Relaxed structures: SrMg2Ti2O7

In SrMg2Ti2O7, a fraction x of the Sr atoms was replaced by Ba. Every composition used one cell of 24 atoms with 2 of these sites, and the atoms and the lattice relaxed.

SrMg2Ti2O7 (Cm), relaxed in HSE06 (VASP):
{"group": "Cm", "cell": {"a": 5.782, "b": 16.216, "c": 5.782, "beta": 90.32}, "sites": [["Mg", "4b", 0.2265, 0.2502, 0.2284], ["Mg", "4b", 0.4851, 0.3878, 0.4667], ["O", "2a", 0.4478, 0.5, 0.5281], ["O", "2a", 0.4789, 0, 0.943], ["O", "4b", 0.2112, 0.3646, 0.7367], ["O", "4b", 0.2139, 0.3783, 0.2107], ["O", "4b", 0.2362, 0.1344, 0.7376], ["O", "4b", 0.2404, 0.1207, 0.2125], ["O", "4b", 0.4759, 0.2432, 0.9694], ["O", "4b", 0.4768, 0.2604, 0.4879], ["Sr", "2a", 0.0097, 0.5, 0.4909], ["Sr", "2a", 0.4785, 0.5, 0.9537], ["Ti", "4b", 0.2321, 0.2507, 0.7247], ["Ti", "4b", 0.4752, 0.1141, 0.9984]]}

SrMg2Ti2O7 (Cm), relaxed in PBEsol (VASP):
{"group": "Cm", "cell": {"a": 5.773, "b": 16.217, "c": 5.769, "beta": 90.25}, "sites": [["Mg", "4b", 0.2264, 0.25, 0.2283], ["Mg", "4b", 0.484, 0.3877, 0.4677], ["O", "2a", 0.4436, 0.5, 0.5321], ["O", "2a", 0.4803, 0, 0.9405], ["O", "4b", 0.211, 0.365, 0.7354], ["O", "4b", 0.2162, 0.3789, 0.2114], ["O", "4b", 0.2359, 0.1334, 0.7366], ["O", "4b", 0.2391, 0.12, 0.2131], ["O", "4b", 0.4759, 0.2437, 0.9702], ["O", "4b", 0.4769, 0.2599, 0.4868], ["Sr", "2a", 0.0097, 0.5, 0.4906], ["Sr", "2a", 0.4796, 0.5, 0.9558], ["Ti", "4b", 0.2325, 0.2503, 0.7248], ["Ti", "4b", 0.4764, 0.1138, 0.9969]]}

SrMg2Ti2O7 (Cm), relaxed in r2SCAN (VASP):
{"group": "Cm", "cell": {"a": 5.782, "b": 16.265, "c": 5.779, "beta": 90.21}, "sites": [["Mg", "4b", 0.0171, 0.1124, 0.5326], ["Mg", "4b", 0.2732, 0.2501, 0.7716], ["O", "2a", 0.0197, 0.5, 0.056], ["O", "2a", 0.0501, 0, 0.4739], ["O", "4b", 0.023, 0.2397, 0.514], ["O", "4b", 0.0238, 0.2566, 0.0295], ["O", "4b", 0.261, 0.3791, 0.7863], ["O", "4b", 0.2636, 0.3663, 0.264], ["O", "4b", 0.2841, 0.1221, 0.7875], ["O", "4b", 0.2869, 0.1348, 0.2644], ["Sr", "2a", 0.0212, 0, 0.044], ["Sr", "2a", 0.4949, 0, 0.5095], ["Ti", "4b", 0.0235, 0.3859, 0.0018], ["Ti", "4b", 0.2701, 0.2497, 0.2758]]}

BaSrMg4Ti4O14 (Cm), relaxed in PBEsol (VASP):
{"group": "Cm", "cell": {"a": 5.807, "b": 16.303, "c": 5.779, "beta": 90.15}, "sites": [["Ba", "2a", 0.4789, 0.5, 0.9678], ["Mg", "4b", 0.2264, 0.25, 0.2286], ["Mg", "4b", 0.4843, 0.3867, 0.4692], ["O", "2a", 0.4421, 0.5, 0.5085], ["O", "2a", 0.4794, 0, 0.9476], ["O", "4b", 0.2106, 0.3651, 0.7346], ["O", "4b", 0.2129, 0.3765, 0.2121], ["O", "4b", 0.2375, 0.1341, 0.7353], ["O", "4b", 0.2409, 0.1224, 0.2139], ["O", "4b", 0.4759, 0.2438, 0.9685], ["O", "4b", 0.4769, 0.2601, 0.4881], ["Sr", "2a", 0.0125, 0.5, 0.4911], ["Ti", "4b", 0.2326, 0.2504, 0.7248], ["Ti", "4b", 0.4763, 0.1147, 0.998]]}

BaSrMg4Ti4O14 (Cm), relaxed in r2SCAN (VASP):
{"group": "Cm", "cell": {"a": 5.82, "b": 16.351, "c": 5.792, "beta": 90.08}, "sites": [["Ba", "2a", 0.0209, 0, 0.0309], ["Mg", "4b", 0.0166, 0.1133, 0.5311], ["Mg", "4b", 0.2732, 0.25, 0.7713], ["O", "2a", 0.0204, 0.5, 0.0485], ["O", "2a", 0.0522, 0, 0.498], ["O", "4b", 0.023, 0.2395, 0.5127], ["O", "4b", 0.0239, 0.2564, 0.0312], ["O", "4b", 0.2589, 0.3765, 0.7855], ["O", "4b", 0.2619, 0.3658, 0.2656], ["O", "4b", 0.2875, 0.1245, 0.7868], ["O", "4b", 0.2878, 0.1349, 0.2654], ["Sr", "2a", 0.4915, 0, 0.5086], ["Ti", "4b", 0.0232, 0.385, 0.0007], ["Ti", "4b", 0.2706, 0.2498, 0.2759]]}

BaMg2Ti2O7 (Cmm2), relaxed in PBEsol (VASP):
{"group": "Cmm2", "cell": {"a": 5.804, "b": 16.389, "c": 5.81}, "sites": [["Ba", "2a", 0, 0, 0.5139], ["Ba", "2b", 0, 0.5, 0.0333], ["Mg", "4c", 0.25, 0.25, 0.7717], ["Mg", "4e", 0, 0.3861, 0.5314], ["O", "2a", 0, 0, 0.0387], ["O", "2b", 0, 0.5, 0.4942], ["O", "4e", 0, 0.2437, 0.0328], ["O", "4e", 0, 0.2601, 0.511], ["O", "8f", 0.2369, 0.1247, 0.7889], ["O", "8f", 0.2372, 0.1349, 0.2637], ["Ti", "4c", 0.25, 0.25, 0.2749], ["Ti", "4e", 0, 0.1155, 0.0021]]}

BaMg2Ti2O7 (Cmm2), relaxed in r2SCAN (VASP):
{"group": "Cmm2", "cell": {"a": 5.825, "b": 16.437, "c": 5.828}, "sites": [["Ba", "2a", 0, 0, 0.9685], ["Ba", "2b", 0, 0.5, 0.4869], ["Mg", "4c", 0.25, 0.25, 0.2283], ["Mg", "4e", 0, 0.1139, 0.4684], ["O", "2a", 0, 0, 0.4983], ["O", "2b", 0, 0.5, 0.9648], ["O", "4e", 0, 0.2395, 0.4882], ["O", "4e", 0, 0.2566, 0.9673], ["O", "8f", 0.2366, 0.3743, 0.2117], ["O", "8f", 0.2379, 0.365, 0.7361], ["Ti", "4c", 0.25, 0.25, 0.7243], ["Ti", "4e", 0, 0.3841, 0.9994]]}
